Crystal record: Eu2SmRu2Ge2 (Pbcm)

The starting structure is that of Sm3Ru2Ge2 (Pbcm), with the Sm on one of its sites replaced by Eu.

VASP relaxed the atoms and the lattice in PBE+U, with PBE PAW potentials (Ge_d, Ru_pv, Sm_3, Eu), a 520 eV cutoff, Gaussian smearing of 0.1 eV, U = 6 eV on Eu f and 5×4×2 k-points along the computed cell's own vectors. The spins are collinear and spin–orbit coupling is left out, so no moment has an orbital part. An atom's moment is the part within a sphere round it, so the atoms' moments needn't add up to the cell's.

Computing times, on virtual CPUs of a shared server
Method | k-points | Work | Runs | Total CPU time
PBE+U (VASP) | 5×4×2 | 1 cell of 28 atoms, relaxed | 5 | 90 h
A total includes any relaxation, mostly from another method's geometry, and further runs for band edges, spin states, other properties or references, whose cells and meshes can differ.

The 4f electrons of Sm are frozen in the core, as in Sm³⁺, so no computed moment includes theirs. By Hund's rules the free ion has 0.71 μB, from spin and orbit together, and a crystal's field can lower that. The PBE+U formation energy is against the pure elements, each relaxed by the same method, and has no fitted corrections. In a test on known compounds, such values lay typically 0.05 eV per atom from measured enthalpies, and over 0.18 in one case of ten. It doesn't show whether the crystal is stable against other compounds.

The crystal is orthorhombic, Pbcm (No. 57), with a = 6.003 Å, b = 7.868 Å, c = 13.666 Å. These and the sites are of the conventional cell, and the computed one has 28 atoms.

Element | Site | Position | Spin moment in PBE+U, without the 4f electrons of Sm (μB)
Ge | 4d | 0.1512, 0.4044, 1/4 | −0.02
Ge | 4c | 0.5953, 1/4, 0 | −0.02
Ru | 8e | 0.3775, 0.4764, 0.0964 | −0.12
Sm | 4d | 0.6187, 0.2526, 1/4 | 0.02
Eu | 8e | 0.1378, 0.1012, 0.0986 | 6.73

Property | Method and value
Net spin moment of the 28-atom cell, without the 4f electrons of Sm | PBE+U gives 56.11 μB
Formation energy | PBE+U gives −0.417 eV/atom
Volume | PBE+U gives 23.05 Å³ per atom

In PBE+U the state given has parallel spins, and no gap or one of under 0.1 eV. Its spins started with sizes of 7 μB on Eu. The crystal was relaxed from a start with parallel spins. No other order was tried, so the true one is left open. The relaxation kept the symmetry of the atoms and their starting spins. Any distortions of under 0.02 Å were then averaged out.